Na2GaAlO4 (P-3m1)

This crystal was derived from Cu2GaAlO4 (P-3m1; itself made from CuGaO2 by substitution) by replacing Cu by Na.

The geometry is from PBEsol (VASP, 520 eV cutoff) under symmetry constraints. Single-point runs followed with the hybrid HSE06 (VASP) and r2SCAN (GPAW). Values from the machine-learned potential SevenNet-l3i5 follow a separate relaxation.

Computing times, on virtual CPUs of a shared server
Method | k-points | One run
PBEsol (VASP) | 10×10×2 | not given
r2SCAN (GPAW) | 10×10×2 | 2.3 min on 2 CPUs
HSE06 (VASP) | 6×6×1 | not given
SevenNet-l3i5 | n/a | 1 s on 1 CPU
One run is the wall time to compute the 8-atom cell from scratch, at fixed geometry with those k-points, plus any analysis of its bands, orbitals and charges, which differs between methods.

A machine-learned potential finds that this structure, once disturbed, distorts and gains at least 287 meV per atom. In PBEsol, the valence edge lies off the points of symmetry and was only roughly located, which at times puts the hole mass 10% or more off.

The crystal is trigonal (P-3m1). Its primitive cell in fractional coordinates:
a, b, c = 2.967, 2.967, 12.365 Å; α, β, γ = 90°, 90°, 120°
O 0.3333 0.6667 0.4159
O 0.6667 0.3333 0.9224
O 0.3333 0.6667 0.0776
O 0.6667 0.3333 0.5841
Al 0 0 0
Na 0.6667 0.3333 0.753
Na 0.3333 0.6667 0.247
Ga 0 0 0.5

Al has 6 O at 1.96 Å; Ga has 6 O at 2.00 Å.

Property | Method and value
Band gap (eV) | PBEsol gives 1.35, HSE06 gives 2.75, r2SCAN gives 1.92
Formation energy (eV/atom) | PBEsol gives −1.959, SevenNet-l3i5 gives −1.860
Volume per atom (Å³) | PBEsol gives 11.78, SevenNet-l3i5 gives 12.07
Harmonic-mean electron mass (m_e) | PBEsol gives 0.293
Harmonic-mean hole mass (m_e) | PBEsol gives 1.28
Mean electronic permittivity | PBEsol gives 3.79
Highest TO phonon at Γ (cm⁻¹) | PBEsol gives 706, SevenNet-l3i5 gives 670

In PBEsol the gap is indirect; the valence edge is mainly O p; the conduction edge is mainly Na s and O s.

At 0 K, PBEsol finds it unstable, with imaginary vibration at the zone centre (down to 152i cm⁻¹).